Relaxed structures: InGaNAs

Superlattices of InGaNAs and InAlNAs were built with (11-20) interfaces. Each has n planes of Ga and then n of Al, and n was varied. Indices refer to the conventional cell of the ordered crystal (P3m1). Each stands free: its atoms and lattice relaxed, so the two kinds of layer share one in-plane lattice. The two pure crystals are given unstrained, in the same structure.

In2AlGaN2As2 (Pm), 1 + 1 superlattice, relaxed in r2SCAN (VASP):
{"group": "Pm", "cell": {"a": 6.147, "b": 3.766, "c": 6.526, "beta": 90.02}, "sites": [["Al", "1a", 0.948, 0, 0.3344], ["As", "1a", 0.1131, 0, 0.0035], ["As", "1b", 0.1123, 0.5, 0.4967], ["Ga", "1b", 0.9597, 0.5, 0.8321], ["In", "1a", 0.5414, 0, 0.9992], ["In", "1b", 0.5399, 0.5, 0.5007], ["N", "1a", 0.6447, 0, 0.3338], ["N", "1b", 0.6409, 0.5, 0.8329]]}

In2AlGaN2As2 (Pm), 1 + 1 superlattice, relaxed in PBEsol (VASP):
{"group": "Pm", "cell": {"a": 6.16, "b": 3.752, "c": 6.504, "beta": 90.03}, "sites": [["Al", "1a", 0.9462, 0, 0.3344], ["As", "1a", 0.115, 0, 0.0032], ["As", "1b", 0.1145, 0.5, 0.4971], ["Ga", "1b", 0.9577, 0.5, 0.8321], ["In", "1a", 0.5423, 0, 0.9992], ["In", "1b", 0.5409, 0.5, 0.5006], ["N", "1a", 0.6426, 0, 0.3337], ["N", "1b", 0.6408, 0.5, 0.8329]]}

In2AlGaN2As2 (Pc), 2 + 2 superlattice, relaxed in r2SCAN (VASP):
{"group": "Pc", "cell": {"a": 6.148, "b": 7.533, "c": 6.527, "beta": 90.02}, "sites": [["Al", "2a", 0.0518, 0.1245, 0.8327], ["As", "2a", 0.8871, 0.3727, 0.9983], ["As", "2a", 0.8875, 0.1226, 0.5015], ["Ga", "2a", 0.0407, 0.3744, 0.3336], ["In", "2a", 0.4587, 0.3755, 0.0006], ["In", "2a", 0.4598, 0.1254, 0.4998], ["N", "2a", 0.3551, 0.1248, 0.8331], ["N", "2a", 0.3593, 0.3748, 0.3337]]}

In2AlGaN2As2 (Pc), 2 + 2 superlattice, relaxed in PBEsol (VASP):
{"group": "Pc", "cell": {"a": 6.158, "b": 7.504, "c": 6.504, "beta": 90.02}, "sites": [["Al", "2a", 0.0534, 0.1243, 0.8326], ["As", "2a", 0.8854, 0.1231, 0.5013], ["As", "2a", 0.8854, 0.3727, 0.9989], ["Ga", "2a", 0.0425, 0.3748, 0.3338], ["In", "2a", 0.4579, 0.3755, 0.0005], ["In", "2a", 0.4588, 0.1255, 0.4996], ["N", "2a", 0.3572, 0.1248, 0.833], ["N", "2a", 0.3594, 0.375, 0.3336]]}

InAlNAs (P3m1), relaxed in r2SCAN (VASP):
{"group": "P3m1", "cell": {"a": 3.769, "c": 6.112}, "sites": [["Al", "1a", 0, 0, 0.0484], ["As", "1b", "1/3", "2/3", 0.888], ["In", "1b", "1/3", "2/3", 0.4594], ["N", "1a", 0, 0, 0.3542]]}

InAlNAs (P3m1), relaxed in PBEsol (VASP):
{"group": "P3m1", "cell": {"a": 3.756, "c": 6.13}, "sites": [["Al", "1a", 0, 0, 0.0501], ["As", "1b", "1/3", "2/3", 0.8855], ["In", "1b", "1/3", "2/3", 0.4583], ["N", "1a", 0, 0, 0.3561]]}
